C4MnNTe5 (C2/c)

C4MnNTe5 was derived from C4MnNO5 (C2/c) by replacing O by Te.

Structure relaxed by rVV10 in a DFT program. Also run on that structure: the hybrid HSE06+D3(BJ). Relaxed separately: r2SCAN+D3(BJ).

Computing times, on virtual CPUs of a shared AMD EPYC server
Method | k-points | One run
rVV10 | 5×5×3 | 2.7 min on 2 CPUs
r2SCAN+D3(BJ) | 5×5×3 | 61 s on 4 CPUs
HSE06+D3(BJ) | 5×5×3 | 2.6 min on 16 CPUs
One run is the wall time to compute the 22-atom cell from scratch, at fixed geometry with those k-points, plus any analysis of its bands, orbitals and charges, which differs between methods.

An atom moved by 0.9 Å as the cell relaxed, so its bonds may not be those that it was built with. The cell's proportions changed by 50% as it relaxed. A machine-learned potential finds that this structure, once disturbed, distorts and gains at least 50 meV per atom. The formation energy's elemental references include diamond-cubic C and antiferromagnetic fcc Mn. HSE06+D3(BJ) tends to make a metal's bands too wide and its moments too large, so a GGA is often nearer to measurement. The density of states is a broadened average over interpolated bands, and can be 20% or more from the value at the Fermi level itself. Bulk C4MnNTe5 was computed with parallel spins. At its relaxed geometry under rVV10, one antiparallel start ends within 15 meV per magnetic atom, so the true order is left open.

Formation energy (eV/atom): rVV10 gives 0.796
Spin moment per atom (μB): rVV10 gives 0.11, HSE06+D3(BJ) gives 0.17, r2SCAN+D3(BJ) gives 0.14
Volume per atom (Å³): rVV10 gives 24.30
Density of states within 0.4 eV of E_F (states/eV per atom): rVV10 gives 0.45, HSE06+D3(BJ) gives 0.25, r2SCAN+D3(BJ) gives 0.35

It has no band gap in rVV10. It has none in HSE06+D3(BJ) either.

In rVV10 it is unstable against its elements.

data_C4MnNTe5
_symmetry_space_group_name_H-M 'C2/c'
_symmetry_Int_Tables_number 15
_cell_length_a 11.527
_cell_length_b 7.235
_cell_length_c 13.615
_cell_angle_alpha 90
_cell_angle_beta 109.63
_cell_angle_gamma 90
loop_
_atom_site_label
_atom_site_fract_x
_atom_site_fract_y
_atom_site_fract_z
C1 0.0104 0.2314 0.379
C2 0.1047 0.179 0.1704
N1 0 0.1251 0.75
Te1 0 0.6001 0.25
Te2 0.097 0.659 0.0313
Te3 0.2319 0.0868 0.0978
Mn1 0 0.1 0.25